Crystal record: TaMoCo2 (Cmmm)

The starting structure is that of Mo (Fm-3m), with 1/2 of the Mo replaced by Co and 1/4 of the Mo replaced by Ta in one ordered arrangement.

PBEsol: plane-wave DFT (VASP), gave the structure
PET-OMat-S: machine-learned potential, relaxed for itself
PBE: plane-wave DFT (GPAW), relaxed for itself

Computing times, on virtual CPUs of a shared server
Method | k-points | One run
PBEsol (VASP) | 8×8×13 | not given
PBE (GPAW) | 8×8×13 | 2.6 min on 2 CPUs
revTPSS (VASP) | 8×8×13 | not given
PET-OMat-S | n/a | under 1 s on 1 CPU
One run is the wall time to compute the 4-atom cell from scratch, at fixed geometry with those k-points, plus any analysis of its bands, orbitals and charges, which differs between methods.

The density of states is a broadened average over interpolated bands, and can be 20% or more from the value at the Fermi level itself. The properties listed below are for a state with no moment on Co. The Fermi velocity is from interpolated bands, which at times puts it 10 to 20% too low. The k-mesh alone can make changes of about 3% in the density of states, so its trend here is hardly resolved. A review of the runs doubts the density of states and mean Fermi velocity, as the k-mesh, or the interpolation on it, may be too coarse.

Property | PBEsol | PET-OMat-S | PBE
Formation energy (eV/atom) | −0.059 | −0.036 | −0.040
Volume per atom (Å³) | 13.05 | 13.52 | 13.56
Bulk modulus (GPa) | 262 | 227 | n/a
Density of states at E_F (states/eV per atom) | 0.93 | n/a | 0.98
Shear modulus (GPa) | 84 | 75 | n/a
Debye temperature from elasticity (K) | 367 | 349 | n/a
Highest phonon at Γ (cm⁻¹) | 265 | 242 | n/a
Mean Fermi velocity (10⁵ m/s) | 3.9 | n/a | 3.8

It has no band gap in PBEsol, and the states at the Fermi level are mainly Co d and Mo d. The force field EAM has no result, as it relaxes the parent to another structure.

At 0 K, PBEsol finds no imaginary vibration at the zone centre.

data_TaMoCo2
_symmetry_space_group_name_H-M 'Cmmm'
_symmetry_Int_Tables_number 65
_cell_length_a 5.348
_cell_length_b 7.248
_cell_length_c 2.693
_cell_angle_alpha 90
_cell_angle_beta 90
_cell_angle_gamma 90
loop_
_atom_site_label
_atom_site_fract_x
_atom_site_fract_y
_atom_site_fract_z
Co1 0.25 0.25 0
Mo1 0 0.5 0.5
Ta1 0 0 0.5